Computed properties of Y2Ni3ZnGe4 (P-4m2)

The starting structure is a calculated one from the Alexandria database (agm004508452).

Method
PBEsol: plane-wave DFT (our DFT code), gave the structure
HSE06: hybrid DFT (our DFT code), relaxed for itself
SevenNet-0: machine-learned potential, relaxed for itself
optPBE-vdW: plane-wave DFT (VASP), relaxed for itself

Computing times, on virtual CPUs of a shared AMD EPYC server
Method | k-points | One run
PBEsol (our DFT code) | 8×8×3 | 57 s on 1 CPU
optPBE-vdW (VASP) | 8×8×3 | not given
r2SCAN (our DFT code) | 8×8×3 | 49 s on 1 CPU
HSE06 (our DFT code) | 8×8×3 | 2.4 min on 6 CPUs
SevenNet-0 | n/a | under 1 s on 1 CPU
PBEsol+DMFT (w2dynamics) | 8×8×4 | not given
One run is the wall time to compute the 10-atom cell from scratch, at fixed geometry with those k-points, plus any analysis of its bands, orbitals and charges, which differs between methods. DMFT's k-points and times are for primitive cells, which can have fewer atoms, and one run covers its bands and all the iterations of its loop.

The properties listed below are for a state with no moment on Ni. HSE06 tends to make a metal's bands too wide and its moments too large, so a GGA is often nearer to measurement. optPBE-vdW is a nonlocal van der Waals functional whose exchange was fitted to molecular dimers. The density of states is a broadened average over interpolated bands, and can be 20% or more from the value at the Fermi level itself.

Structure
data_Y2Ni3ZnGe4
_symmetry_space_group_name_H-M 'P-4m2'
_symmetry_Int_Tables_number 115
_cell_length_a 4.032
_cell_length_b 4.032
_cell_length_c 9.791
_cell_angle_alpha 90
_cell_angle_beta 90
_cell_angle_gamma 90
loop_
_atom_site_label
_atom_site_fract_x
_atom_site_fract_y
_atom_site_fract_z
Ni1 0 0 0
Ni2 0.5 0 0.3785
Zn1 0.5 0.5 0
Ge1 0.5 0.5 0.5
Ge2 0 0 0.5
Ge3 0.5 0 0.1437
Y1 0 0.5 0.2556

Properties
Formation energy (eV/atom): PBEsol gives −0.710, HSE06 gives −0.710, SevenNet-0 gives −0.668, optPBE-vdW gives −0.628
Volume per atom (Å³): PBEsol gives 15.92, HSE06 gives 16.23, SevenNet-0 gives 16.70, optPBE-vdW gives 16.80
Bulk modulus (GPa): PBEsol gives 125
Density of states at E_F (states/eV per atom): PBEsol gives 0.37, HSE06 gives 0.27, optPBE-vdW gives 0.42
Shear modulus (GPa): PBEsol gives 56
Debye temperature from elasticity (K): PBEsol gives 364

It has no band gap in PBEsol. It has none in HSE06 either. Dynamical mean-field theory (PBEsol+DMFT in w2dynamics; U = 8.5 eV and J = 0.93 eV on Ni d) describes the paramagnet at 600 K. Such results depend on U and J. The paramagnet is a Fermi liquid. It has a mass enhancement of 1.1 and no large unscreened d moment.

Stability
At 0 K, PBEsol finds no imaginary vibration at the zone centre, though SevenNet-0 finds a vibration that is very soft or unstable.